Relaxed structures: MgRuNi2C

In MgRuNi2C, one Ru atom in 6 was replaced by Fe or Co. All runs used one cell of 30 atoms, in which the atoms and the lattice relaxed.

MgRuNi2C (P4/mmm), relaxed in r2SCAN+rVV10:
{"group": "P4/mmm", "cell": {"a": 3.797, "c": 3.968}, "sites": [["C", "1d", 0.5, 0.5, 0.5], ["Mg", "1a", 0, 0, 0], ["Ni", "2e", 0, 0.5, 0.5], ["Ru", "1c", 0.5, 0.5, 0]]}

Fe substituting for Ru in MgRuNi2C (P4/mmm), 1 in 6, spin-polarized, relaxed in r2SCAN:
{"group": "C2/m", "cell": {"a": 10.976, "b": 7.627, "c": 8.76, "beta": 110.18}, "sites": [["C", "4i", 0.0798, 0.5, 0.8399], ["C", "4i", 0.0837, 0, 0.833], ["C", "4i", 0.2487, 0.5, 0.5021], ["Fe", "2b", 0, 0.5, 0], ["Mg", "4h", 0, 0.2498, 0.5], ["Mg", "8j", 0.169, 0.2476, 0.1682], ["Ni", "4f", 0.25, 0.25, 0.5], ["Ni", "4i", 0.0839, 0.5, 0.3312], ["Ni", "4i", 0.084, 0, 0.3325], ["Ni", "4i", 0.2486, 0.5, 0.0008], ["Ni", "8j", 0.0824, 0.2511, 0.8347], ["Ru", "2a", 0, 0, 0], ["Ru", "4i", 0.1637, 0.5, 0.669], ["Ru", "4i", 0.166, 0, 0.6651]]}

Fe substituting for Ru in MgRuNi2C (P4/mmm), 1 in 6, spin-polarized, relaxed in PBEsol:
{"group": "C2/m", "cell": {"a": 10.908, "b": 7.587, "c": 8.709, "beta": 110.1}, "sites": [["C", "4i", 0.079, 0.5, 0.8421], ["C", "4i", 0.0837, 0, 0.8328], ["C", "4i", 0.2483, 0.5, 0.5029], ["Fe", "2b", 0, 0.5, 0], ["Mg", "4h", 0, 0.2509, 0.5], ["Mg", "8j", 0.1661, 0.252, 0.1652], ["Ni", "4f", 0.25, 0.25, 0.5], ["Ni", "4i", 0.0839, 0.5, 0.331], ["Ni", "4i", 0.0841, 0, 0.3323], ["Ni", "4i", 0.2486, 0.5, 0.0013], ["Ni", "8j", 0.082, 0.2511, 0.835], ["Ru", "2a", 0, 0, 0], ["Ru", "4i", 0.165, 0.5, 0.6707], ["Ru", "4i", 0.1659, 0, 0.6648]]}

Fe substituting for Ru in MgRuNi2C (P4/mmm), 1 in 6, spin-polarized, relaxed in r2SCAN+rVV10:
{"group": "C2/m", "cell": {"a": 10.95, "b": 7.605, "c": 8.743, "beta": 110.23}, "sites": [["C", "4i", 0.0798, 0.5, 0.84], ["C", "4i", 0.0837, 0, 0.8329], ["C", "4i", 0.2487, 0.5, 0.5022], ["Fe", "2b", 0, 0.5, 0], ["Mg", "4h", 0, 0.2499, 0.5], ["Mg", "8j", 0.1689, 0.2478, 0.1681], ["Ni", "4f", 0.25, 0.25, 0.5], ["Ni", "4i", 0.0839, 0.5, 0.3311], ["Ni", "4i", 0.084, 0, 0.3324], ["Ni", "4i", 0.2486, 0.5, 0.0008], ["Ni", "8j", 0.0823, 0.2511, 0.8347], ["Ru", "2a", 0, 0, 0], ["Ru", "4i", 0.1637, 0.5, 0.6691], ["Ru", "4i", 0.1659, 0, 0.665]]}

Co substituting for Ru in MgRuNi2C (P4/mmm), 1 in 6, relaxed in r2SCAN:
{"group": "C2/m", "cell": {"a": 10.942, "b": 7.614, "c": 8.737, "beta": 110.08}, "sites": [["C", "4i", 0.079, 0.5, 0.842], ["C", "4i", 0.0835, 0, 0.8325], ["C", "4i", 0.2484, 0.5, 0.5033], ["Co", "2b", 0, 0.5, 0], ["Mg", "4h", 0, 0.251, 0.5], ["Mg", "8j", 0.1664, 0.2521, 0.1654], ["Ni", "4f", 0.25, 0.25, 0.5], ["Ni", "4i", 0.0841, 0.5, 0.3304], ["Ni", "4i", 0.0844, 0, 0.3318], ["Ni", "4i", 0.2485, 0.5, 0.0012], ["Ni", "8j", 0.0821, 0.2515, 0.8356], ["Ru", "2a", 0, 0, 0], ["Ru", "4i", 0.1644, 0.5, 0.6713], ["Ru", "4i", 0.1655, 0, 0.6643]]}

Co substituting for Ru in MgRuNi2C (P4/mmm), 1 in 6, relaxed in PBEsol:
{"group": "C2/m", "cell": {"a": 10.905, "b": 7.589, "c": 8.707, "beta": 110.07}, "sites": [["C", "4i", 0.0791, 0.5, 0.8417], ["C", "4i", 0.0835, 0, 0.8326], ["C", "4i", 0.2485, 0.5, 0.5031], ["Co", "2b", 0, 0.5, 0], ["Mg", "4h", 0, 0.2511, 0.5], ["Mg", "8j", 0.1659, 0.2526, 0.1652], ["Ni", "4f", 0.25, 0.25, 0.5], ["Ni", "4i", 0.0839, 0.5, 0.3309], ["Ni", "4i", 0.0843, 0, 0.3319], ["Ni", "4i", 0.2488, 0.5, 0.001], ["Ni", "8j", 0.0825, 0.2513, 0.8353], ["Ru", "2a", 0, 0, 0], ["Ru", "4i", 0.1648, 0.5, 0.6715], ["Ru", "4i", 0.1655, 0, 0.6643]]}

Co substituting for Ru in MgRuNi2C (P4/mmm), 1 in 6, relaxed in r2SCAN+rVV10:
{"group": "C2/m", "cell": {"a": 10.918, "b": 7.592, "c": 8.72, "beta": 110.14}, "sites": [["C", "4i", 0.0789, 0.5, 0.842], ["C", "4i", 0.0835, 0, 0.8325], ["C", "4i", 0.2484, 0.5, 0.5033], ["Co", "2b", 0, 0.5, 0], ["Mg", "4h", 0, 0.251, 0.5], ["Mg", "8j", 0.1663, 0.2522, 0.1653], ["Ni", "4f", 0.25, 0.25, 0.5], ["Ni", "4i", 0.0841, 0.5, 0.3304], ["Ni", "4i", 0.0844, 0, 0.3318], ["Ni", "4i", 0.2486, 0.5, 0.0012], ["Ni", "8j", 0.0821, 0.2515, 0.8356], ["Ru", "2a", 0, 0, 0], ["Ru", "4i", 0.1644, 0.5, 0.6714], ["Ru", "4i", 0.1655, 0, 0.6643]]}

Co substituting for Ru in MgRuNi2C (P4/mmm), 1 in 6, relaxed in HSE06:
{"group": "C2/m", "cell": {"a": 10.874, "b": 7.65, "c": 8.625, "beta": 108.97}, "sites": [["C", "4i", 0.0794, 0.5, 0.841], ["C", "4i", 0.0833, 0, 0.8326], ["C", "4i", 0.2487, 0.5, 0.503], ["Co", "2b", 0, 0.5, 0], ["Mg", "4h", 0, 0.2504, 0.5], ["Mg", "8j", 0.167, 0.2511, 0.1658], ["Ni", "4f", 0.25, 0.25, 0.5], ["Ni", "4i", 0.0844, 0.5, 0.3293], ["Ni", "4i", 0.0845, 0, 0.3319], ["Ni", "4i", 0.248, 0.5, 0.0017], ["Ni", "8j", 0.0814, 0.2516, 0.8359], ["Ru", "2a", 0, 0, 0], ["Ru", "4i", 0.1634, 0.5, 0.6706], ["Ru", "4i", 0.1657, 0, 0.6645]]}
